Crystal record: Ti6Ru5Ir (Immm)

The starting structure is a calculated one from the Alexandria database (agm006066436).

r2SCAN: meta-GGA DFT (our DFT code), gave the structure
HSE06: hybrid DFT (our DFT code), at the r2SCAN geometry
PBEsol: plane-wave DFT (our DFT code), relaxed for itself
MACE-MPA-0: machine-learned potential, relaxed for itself

Computing times, on virtual CPUs of a shared AMD EPYC server
Method | k-points | One run
r2SCAN (our DFT code) | 8×8×8 | 2.5 min on 1 CPU
r2SCAN (VASP) | 8×8×8 | not given
PBEsol (our DFT code) | 8×8×8 | 94 s on 1 CPU
r2SCAN+SOC (our DFT code) | 8×8×8 | 2 min on 6 CPUs
MS-PBEl (VASP) | 8×8×8 | not given
HSE06 (our DFT code) | 8×8×8 | 2.1 min on 16 CPUs
HISS (our DFT code) | 8×8×8 | 2 min on 16 CPUs
MACE-MPA-0 | n/a | under 1 s on 1 CPU
One run is the wall time to compute the 12-atom cell from scratch, at fixed geometry with those k-points, plus any analysis of its bands, orbitals and charges, which differs between methods.

HSE06 tends to make a metal's bands too wide and its moments too large, so a GGA is often nearer to measurement. The density of states is a broadened average over interpolated bands, and can be 20% or more from the value at the Fermi level itself.

Property | r2SCAN | HSE06 | PBEsol | MACE-MPA-0
Formation energy (eV/atom) | −0.874 | n/a | −0.781 | −0.780
Volume per atom (Å³) | 14.46 | n/a | 14.18 | 14.60
Bulk modulus (GPa) | n/a | n/a | 238 | 227
Density of states within 0.4 eV of E_F (states/eV per atom) | 0.42 | 0.24 | 0.48 | n/a
Shear modulus (GPa) | n/a | n/a | 116 | 87
Debye temperature from elasticity (K) | n/a | n/a | 477 | 417
Highest phonon at Γ (cm⁻¹) | n/a | n/a | 331 | 310

It has no band gap in r2SCAN, and the states at the Fermi level are mainly Ti d and Ru d. It has none in HSE06 or HISS either.

At 0 K, PBEsol finds no imaginary vibration at the zone centre.

data_Ti6Ru5Ir
_symmetry_space_group_name_H-M 'Immm'
_symmetry_Int_Tables_number 71
_cell_length_a 4.344
_cell_length_b 6.136
_cell_length_c 13.017
_cell_angle_alpha 90
_cell_angle_beta 90
_cell_angle_gamma 90
loop_
_atom_site_label
_atom_site_fract_x
_atom_site_fract_y
_atom_site_fract_z
Ti1 0 0.2465 0
Ti2 0 0.2516 0.3318
Ru1 0.5 0 0
Ru2 0 0 0.1669
Ru3 0 0.5 0.1657
Ir1 0 0 0.5